Relaxed structures: TiSe

Films of TiSe with (100) faces were cut to different thicknesses. Each has the bulk's composition, and bare surfaces. The in-plane lattice was held at the bulk's, and all atoms relaxed.

The (100) surface of TiSe (Pnma), 16.0 Å film, relaxed in PBEsol (VASP) (doubtful: the cells may differ in a second way, such as a distortion that only some of them made, so their differences needn't come from the stated change):
20
Lattice="3.4109 0 0 0 6.1756 0 0 0 28.5576" pbc="T T F"
Se 0.853 0.422 6.445
Ti 2.558 1.768 7.835
Ti 0.853 4.475 7.882
Se 2.558 5.701 9.308
Se 0.853 2.585 9.619
Ti 0.853 4.944 11.043
Ti 2.558 1.244 11.113
Se 2.558 3.57 12.463
Se 0.853 0.483 12.888
Ti 0.853 4.299 14.236
Ti 2.558 1.877 14.321
Se 2.558 5.693 15.669
Se 0.853 2.606 16.094
Ti 0.853 4.931 17.445
Ti 2.558 1.232 17.514
Se 2.558 3.591 18.939
Se 0.853 0.475 19.25
Ti 2.558 1.701 20.675
Ti 0.853 4.407 20.723
Se 2.558 5.754 22.112
